Computed properties of Na2TeBr3Cl3 (Cm)

This crystal was modelled from Rb2TeBr6 (I4/m) by replacing 50% of the Br by Cl in an ordered pattern, then replacing Rb by Na.

Method
We optimised the atoms and lattice with plane-wave r2SCAN in our DFT code, keeping the symmetry. For comparison we relaxed it with the hybrid HSE06 (our DFT code).

Computing times, on virtual CPUs of a shared AMD EPYC server
Method | k-points | One run
r2SCAN (our DFT code) | 5×5×5 | 87 s on 1 CPU
r2SCAN+rVV10 (our DFT code) | 5×5×5 | 58 s on 1 CPU
HSE06 (our DFT code) | 3×3×3 | 78 s on 1 CPU
HSE12 (our DFT code) | 3×3×3 | 88 s on 1 CPU
One run is the wall time to compute the 9-atom cell from scratch, at fixed geometry with those k-points, plus any analysis of its bands, orbitals and charges, which differs between methods. Semilocal runs correct the energies, forces and stresses of HSE06 (our DFT code) and HSE12 (our DFT code) for a coarse k-mesh, and a single run's time leaves them out.

An atom moved by 0.8 Å as the cell relaxed, so its bonds may not be those that it was built with. The cell's proportions changed by 31% as it relaxed. A machine-learned potential finds that this structure, once disturbed, distorts and gains at least 40 meV per atom. Spin-orbit coupling is left out of the properties listed below, though the crystal holds Te. The formation energy's elemental references include the Br2 molecule. The HSE06 k-mesh is coarse, which can put its gap about 0.05 eV off.

Structure
The crystal is monoclinic (Cm). Its primitive cell in extended XYZ format, in Å:
9
Lattice="-3.3508 4.0593 4.477 3.3508 -4.0593 4.477 3.8746 4.5946 -4.477" pbc="T T T"
Cl 3.586 4.527 -1.957
Cl 3.586 4.527 1.957
Cl 4.825 1.653 0
Br 1.066 2.466 0
Br 2.706 2.011 4.477
Br -0.95 2.995 4.477
Na 0.644 4.436 2.203
Na 3.995 0.376 2.274
Te 3.79 4.577 4.477

Stability
At 0 K, r2SCAN finds a vibration that is very soft or unstable.

Properties
Band gap (eV): r2SCAN gives 2.45, HSE06 gives 3.03
Formation energy (eV/atom): r2SCAN gives −1.191, HSE06 gives −1.065
Volume per atom (Å³): r2SCAN gives 30.96, HSE06 gives 32.41
Harmonic-mean electron mass (m_e): r2SCAN gives 1.150, HSE06 gives 1.126

In r2SCAN the gap is indirect; the valence edge is mainly Br p and Cl p; the conduction edge is mainly Te p and Br p. Local-orbital PBEsol+D3(BJ) in the program SIESTA has no result, as it relaxes the crystal to another structure.